Co2V4O13 (C2/m)

The starting structure is that of V6O13 (C2/m), with the V on one of its sites replaced by Co.

VASP relaxed the atoms and the lattice in PBE+U, with PBE PAW potentials (O, V_pv, Co), a 520 eV cutoff, Gaussian smearing of 0.05 eV, U = 3.25 eV on V d, U = 3.32 eV on Co d and 7×7×2 k-points along the computed cell's own vectors. r2SCAN was run once at that geometry, with no U, from the same starting spins. The spins are collinear and spin–orbit coupling is left out, so no moment has an orbital part. An atom's moment is the part within a sphere round it, so the atoms' moments needn't add up to the cell's. In a test, such moments on V to Ni lay typically 0.2 to 0.4 μB from measured ordered moments. In a test, a search of spin orders like the one below ended with antiparallel spins for three in four known antiferromagnets, and with parallel ones for seven in eight ferromagnets.

Computing times, on virtual CPUs of a shared Intel Xeon server
Method | k-points | Work | Runs | Total CPU time
PBE+U (VASP) | 7×7×2 | 1 cell of 19 atoms, relaxed | 31 | 60 h
r2SCAN (VASP) | 7×7×2 | 1 cell of 19 atoms, fixed geometry | 1 | 2.1 h
A total includes any relaxation, mostly from another method's geometry, and further runs for band edges, spin states, other properties or references, whose cells and meshes can differ.

In a metal, r2SCAN tends to overstate moments. The PBE+U formation energy is against the pure elements, each relaxed by the same method but with no U on V or Co. It includes the fitted corrections of Wang et al. (2021) that the Materials Project uses: −0.687 eV for each O, −1.700 eV for each V and −1.638 eV for each Co. In a test on known compounds, such values lay typically 0.05 eV per atom from measured enthalpies, and over 0.18 in one case of ten. It doesn't show whether the crystal is stable against other compounds.

Property | Method and value
Net spin moment of the 19-atom cell | PBE+U gives 0.00 μB, r2SCAN gives 0.00 μB
Formation energy | PBE+U gives −1.933 eV/atom
Volume | PBE+U gives 12.55 Å³ per atom

In PBE+U the state given has antiparallel spins that cancel, and no gap or one of under 0.1 eV. Its spins started with sizes of 0.6 μB on Co. The crystal was first relaxed from a start with parallel spins, and one other pattern of signs was then tried at that geometry. That lay 42 meV per atom of Co below the first state, so it was relaxed in its turn and is the one given. The first had parallel spins, with a net moment of 5.41 μB for this cell. An order that wasn't tried may lie lower. The relaxation kept the symmetry of the atoms and their starting spins. Any distortions of under 0.02 Å were then averaged out.

The crystal is monoclinic (C2/m). Its 19-atom cell in extended XYZ format, in Å:
19
Lattice="5.7779 -1.867 -0.0352 5.7779 1.867 -0.0352 -1.893 0 11.0634" pbc="T T T"
O 5.494 0 8.704
O 4.169 0 2.289
O 2.355 0 8.697
O 7.308 0 2.296
O 3.9 0 6.448
O 5.763 0 4.545
O 0.212 0 6.79
O 9.451 0 4.203
O 2.051 0 4.342
O 7.611 0 6.651
O 5.778 0 -0.035
O 2.188 0 -0.011
O 7.474 0 11.004
V 2.194 0 7.095
V 7.469 0 3.898
V 5.634 0 7.063
V 4.028 0 3.93
Co 5.612 0 10.783
Co 4.051 0 0.21

Spin moments in μB, in the same order of atoms:
PBE+U: −0.01 0.01 −0.03 0.03 −0.07 0.07 −0.02 0.02 0.02 −0.02 0.00 −0.06 0.06 0.21 −0.21 0.40 −0.39 2.67 −2.67
r2SCAN: 0.02 −0.02 −0.04 0.04 −0.06 0.06 −0.01 0.01 0.01 −0.01 0.00 −0.08 0.08 0.24 −0.24 0.33 −0.33 2.53 −2.53